Trigonal TiSn3S7Se from first principles

The starting structure is that of SnS2 (Fd-3m), with 1/4 of the Sn replaced by Ti and 1/8 of the S replaced by Se in one ordered arrangement.

How was it computed?
The geometry is from HSE06 (VASP, 450 eV cutoff) under symmetry constraints. Single-point runs followed with G0W0@HSE06 (VASP). Values from r2SCAN (VASP) follow a separate relaxation.

Computing times, on virtual CPUs of a shared AMD EPYC server
Method | k-points | One run
HSE06 (VASP) | 2×2×2 | not given
r2SCAN (VASP) | 4×4×4 | not given
LAK (VASP) | 4×4×4 | not given
MVS (VASP) | 4×4×4 | not given
B1WC (VASP) | 2×2×2 | not given
G0W0@HSE06 (VASP) | 2×2×2 | not given
evGW@r2SCAN (VASP) | 2×2×2 | not given
PBEsol+DMFT (w2dynamics) | 6×6×6 | 16 min on 8 CPUs
One run is the wall time to compute the 12-atom cell from scratch, at fixed geometry with those k-points, plus any analysis of its bands, orbitals and charges, which differs between methods. Semilocal runs correct the energies, forces and stresses of HSE06 (VASP) for a coarse k-mesh, and a single run's time leaves them out. DMFT's k-points and times are for primitive cells, which can have fewer atoms, and one run covers its bands and all the iterations of its loop.

The G0W0@HSE06 gap is rough, as its basis and k-mesh aren't fully converged. The formation energy's elemental references include the S8 molecule. The HSE06 k-mesh is coarse, which can put its gap about 0.05 eV off.

Where are the atoms?
Trigonal, R3m (No. 160, hexagonal axes), with a = 7.438 Å, c = 17.404 Å
S 9b (0.0209, 0.5104, 0.1218), 9b (0.3135, 0.1567, 0.2938), 3a (0, 0, 0.1262)
Ti 3a (0, 0, 0.3736)
Se 3a (0, 0, 0.6310)
Sn 9b (0.1658, 0.3315, 0.2075)

Ti has 6 S at 2.45 to 2.46 Å; Sn has 5 S at 2.56 to 2.57 and 1 Se at 2.67 Å.

What does the calculation predict?
Property | HSE06 | G0W0@HSE06 | r2SCAN
Band gap (eV) | 1.27 | 1.53 | 0.72
Formation energy (eV/atom) | −0.610 | n/a | −0.690
Volume per atom (Å³) | 23.17 | n/a | 23.34
Harmonic-mean electron mass (m_e) | 0.488 | n/a | 0.563

In HSE06 the gap is indirect; the conduction edge is mainly Sn s and Ti d. evGW@r2SCAN tends to overestimate gaps. The self-consistent evGW@r2SCAN in the program VASP gives a band gap of 1.60 eV. PBEsol in the program VASP disagrees on the band gap, giving 0.30 eV. Dynamical mean-field theory (PBEsol+DMFT in w2dynamics; U = 3.7 eV and J = 0.57 eV on Ti d; a static U of 3 eV on S p and 3 eV on Se p) describes the paramagnet at 600 K. Such results depend on U and J, and a gap is typically 0.6 eV off. The paramagnet is an insulator, whose states are 1% Ti d just below the gap and 59% just above. It has a gap of about 0.7 eV and no large unscreened d moment.

What is known of its stability?
At 0 K, the machine-learned potential PET-MAD-S 1.6 finds no imaginary vibration at the zone centre.